Relaxed structures: RbLi2YCl6

One point defect at a time was put into RbLi2YCl6: Cl vacancy; Y vacancy; Li interstitial. The perfect cell has 40 atoms. Its lattice was held, and the atoms relaxed.

RbLi2YCl6 (R-3), relaxed in r2SCAN:
{"group": "R-3", "cell": {"a": 6.564, "c": 23.579}, "sites": [["Cl", "18f", 0.0006, 0.3381, 0.5607], ["Li", "6c", 0, 0, 0.1716], ["Rb", "3a", 0, 0, 0], ["Y", "3b", 0, 0, 0.5]]}

A neutral Cl vacancy in RbLi2YCl6 (R-3), 40-atom cell, spin-polarized, relaxed in r2SCAN:
39
Lattice="6.564 -3.7897 7.8597 0 -7.5795 -7.8597 6.564 3.7897 -7.8597" pbc="T T T"
Li 6.571 -3.78 -11.692
Cl 7.641 -5.683 -10.373
Cl 4.398 -3.748 -10.35
Cl 7.716 -1.923 -10.397
Rb 6.593 -7.557 -7.854
Cl 2.189 -7.555 -5.385
Cl 5.408 -5.683 -5.384
Cl 12.051 -5.71 -5.384
Cl 8.77 -3.784 -5.361
Cl 5.398 -1.869 -5.354
Cl 8.731 -0.033 -5.378
Cl 5.5 1.907 -5.353
Cl 8.734 -7.528 -5.342
Li 6.567 0.006 -4.053
Li 3.281 -5.735 -3.982
Li 9.888 -5.642 -4.01
Y 0.056 -3.789 -3.973
Y 9.847 -9.45 -3.923
Y 6.545 -3.785 -3.945
Li 6.566 -7.585 -3.808
Li 9.861 -1.946 -3.773
Li 3.295 -1.819 -3.717
Cl 7.631 -9.467 -2.49
Cl 4.389 -7.567 -2.508
Cl 7.632 -5.7 -2.495
Cl 4.301 -3.796 -2.542
Cl 10.917 -3.827 -2.491
Cl 1.112 -1.861 -2.512
Cl 7.646 -1.863 -2.511
Cl 4.399 0.012 -2.468
Cl 10.961 -0.036 -2.523
Rb 3.288 -5.69 -0.001
Rb 13.12 -0.02 -0.01
Rb 9.729 -5.806 0.061
Cl 5.484 -5.667 2.468
Cl 8.756 -3.808 2.512
Cl 5.514 -1.889 2.49
Li 6.569 -3.803 3.798
Y 3.285 -1.908 3.903

A neutral Cl vacancy in RbLi2YCl6 (R-3), 40-atom cell, spin-polarized, relaxed in PBEsol:
39
Lattice="6.4887 -3.7462 7.7915 0 -7.4925 -7.7915 6.4887 3.7462 -7.7915" pbc="T T T"
Li 6.497 -3.736 -11.613
Cl 7.545 -5.619 -10.283
Cl 4.343 -3.701 -10.267
Cl 7.626 -1.902 -10.296
Rb 6.513 -7.468 -7.79
Rb 3.14 -2.016 -7.724
Cl 2.154 -7.458 -5.341
Cl 8.628 -7.441 -5.309
Cl 5.355 -5.625 -5.338
Cl 11.917 -5.639 -5.333
Cl 8.686 -3.735 -5.308
Cl 5.335 -1.851 -5.309
Cl 8.635 -0.042 -5.331
Cl 5.445 1.889 -5.319
Li 9.76 -5.591 -3.952
Li 6.489 0.005 -3.995
Y 9.733 -9.35 -3.902
Li 3.245 -5.651 -3.948
Y 0.032 -3.742 -3.908
Y 6.476 -3.742 -3.902
Li 6.489 -7.494 -3.805
Li 9.743 -1.909 -3.772
Li 3.252 -1.812 -3.724
Cl 7.537 -9.369 -2.477
Cl 4.34 -7.469 -2.484
Cl 7.565 -5.644 -2.472
Cl 4.252 -3.759 -2.512
Cl 1.095 -1.833 -2.476
Cl 7.563 -1.831 -2.481
Cl 4.358 0.005 -2.453
Cl 10.842 -0.032 -2.497
Cl 10.785 -3.781 -2.444
Rb 3.252 -5.628 -0.001
Rb 12.967 -0.005 -0.009
Cl 5.413 -5.606 2.454
Cl 8.653 -3.785 2.484
Cl 5.455 -1.861 2.46
Li 6.494 -3.752 3.79
Y 3.247 -1.878 3.868

A neutral Y vacancy in RbLi2YCl6 (R-3), 40-atom cell, spin-polarized, relaxed in r2SCAN:
{"group": "R-3", "cell": {"a": 13.128, "c": 23.579}, "sites": [["Cl", "18f", 0.0013, 0.6645, 0.0643], ["Cl", "18f", 0.0041, 0.1691, 0.7272], ["Cl", "18f", 0.0042, 0.8381, 0.9507], ["Cl", "18f", 0.0043, 0.8353, 0.6064], ["Li", "6c", 0, 0, 0.3289], ["Li", "18f", 0.0034, 0.5028, 0.6715], ["Rb", "3b", 0, 0, 0.5], ["Rb", "9d", 0, 0.5, 0.5], ["Y", "9e", 0, 0.5, 0]]}

A neutral Y vacancy in RbLi2YCl6 (R-3), 40-atom cell, spin-polarized, relaxed in PBEsol:
{"group": "R-3", "cell": {"a": 12.977, "c": 23.374}, "sites": [["Cl", "18f", 0.0009, 0.6648, 0.0644], ["Cl", "18f", 0.0043, 0.836, 0.6062], ["Cl", "18f", 0.0044, 0.1692, 0.7274], ["Cl", "18f", 0.005, 0.8396, 0.952], ["Li", "6c", 0, 0, 0.329], ["Li", "18f", 0.0025, 0.5016, 0.6713], ["Rb", "3b", 0, 0, 0.5], ["Rb", "9d", 0, 0.5, 0.5], ["Y", "9e", 0, 0.5, 0]]}

A neutral Li interstitial in RbLi2YCl6 (R-3), 40-atom cell, spin-polarized, relaxed in r2SCAN:
{"group": "R3", "cell": {"a": 13.128, "c": 23.579}, "sites": [["Cl", "9b", 0.0002, 0.1678, 0.0726], ["Cl", "9b", 0.0007, 0.8341, 0.5997], ["Cl", "9b", 0.0009, 0.8346, 0.9468], ["Cl", "9b", 0.0018, 0.3201, 0.9385], ["Cl", "9b", 0.0027, 0.6729, 0.391], ["Cl", "9b", 0.0039, 0.1659, 0.7216], ["Cl", "9b", 0.0059, 0.8444, 0.2589], ["Cl", "9b", 0.1648, 0.0061, 0.3884], ["Li", "3a", 0, 0, 0.215], ["Li", "3a", 0, 0, 0.3372], ["Li", "3a", 0, 0, 0.6655], ["Li", "9b", 0.0091, 0.5093, 0.326], ["Li", "9b", 0.0124, 0.5004, 0.6779], ["Rb", "3a", 0, 0, 0.4963], ["Rb", "9b", 0.0299, 0.5258, 0.4987], ["Y", "3a", 0, 0, 0.0108], ["Y", "9b", 0.0011, 0.4964, 0.9934]]}

A neutral Li interstitial in RbLi2YCl6 (R-3), 40-atom cell, spin-polarized, relaxed in PBEsol:
{"group": "R3", "cell": {"a": 12.977, "c": 23.374}, "sites": [["Cl", "9b", 0.0007, 0.6701, 0.3911], ["Cl", "9b", 0.0013, 0.8334, 0.9442], ["Cl", "9b", 0.0025, 0.1651, 0.723], ["Cl", "9b", 0.0028, 0.3231, 0.9382], ["Cl", "9b", 0.0028, 0.8416, 0.2611], ["Cl", "9b", 0.0029, 0.8349, 0.6007], ["Cl", "9b", 0.1653, 0.495, 0.7357], ["Cl", "9b", 0.1656, 0.005, 0.3897], ["Li", "3a", 0, 0, 0.2171], ["Li", "3a", 0, 0, 0.3387], ["Li", "3a", 0, 0, 0.6651], ["Li", "9b", 0.0034, 0.5042, 0.3287], ["Li", "9b", 0.0113, 0.5005, 0.6751], ["Rb", "3a", 0, 0, 0.4973], ["Rb", "9b", 0.0278, 0.5224, 0.4983], ["Y", "3a", 0, 0, 0.0077], ["Y", "9b", 0.1637, 0.3334, 0.3276]]}
